Tetragonal Li3BiS4 from first principles

This crystal was modelled from In3BiTe4 (I4/mmm) by replacing In by Li, then replacing Te by S.

Method
r2SCAN: meta-GGA DFT (VASP), gave the structure
HSE06: hybrid DFT (VASP), at the r2SCAN geometry
PBEsol: plane-wave DFT (GPAW), relaxed for itself
PET-MAD-S 1.6: machine-learned potential, relaxed for itself

Computing times, on virtual CPUs of a shared AMD EPYC server
Method | k-points | One run
r2SCAN (VASP) | 8×8×8 | not given
r2SCAN (GPAW) | 8×8×8 | 5.5 min on 8 CPUs
PBEsol (GPAW) | 8×8×8 | 4.8 min on 2 CPUs
MS2 (VASP) | 8×8×8 | not given
HSE06 (VASP) | 6×6×6 | not given
PET-MAD-S 1.6 | n/a | under 1 s on 1 CPU
One run is the wall time to compute the 8-atom cell from scratch, at fixed geometry with those k-points, plus any analysis of its bands, orbitals and charges, which differs between methods. HSE06 (VASP) takes its exact exchange from every second k-point along each axis.

The formation energy's elemental references include the S8 molecule. HSE06 tends to make a metal's bands too wide and its moments too large, so a GGA is often nearer to measurement. The density of states is a broadened average over interpolated bands, and can be 20% or more from the value at the Fermi level itself.

Structure
{"space_group": "I4/mmm (No. 139)", "abc_angstrom": [5.337, 5.337, 10.464], "angles": [90, 90, 90], "sites": [["Li", "2b", 0, 0, 0.5], ["Li", "4d", 0, 0.5, 0.25], ["S", "4c", 0, 0.5, 0], ["S", "4e", 0, 0, 0.2458], ["Bi", "2a", 0, 0, 0]]}

Properties
Method | Formation energy (eV/atom) | Volume per atom (Å³) | Bulk modulus (GPa) | Density of states at E_F (states/eV per atom)
r2SCAN | −0.778 | 18.63 | n/a | 0.68
HSE06 | n/a | n/a | n/a | 0.46
PBEsol | −0.694 | 18.26 | n/a | 0.74
PET-MAD-S 1.6 | −0.785 | 18.90 | 46 | n/a

It has no band gap in r2SCAN, and the states at the Fermi level are mainly S p. It has none in HSE06 either.

Stability
At 0 K, PET-MAD-S 1.6 finds it unstable, with imaginary vibration at the zone centre (down to 46i cm⁻¹).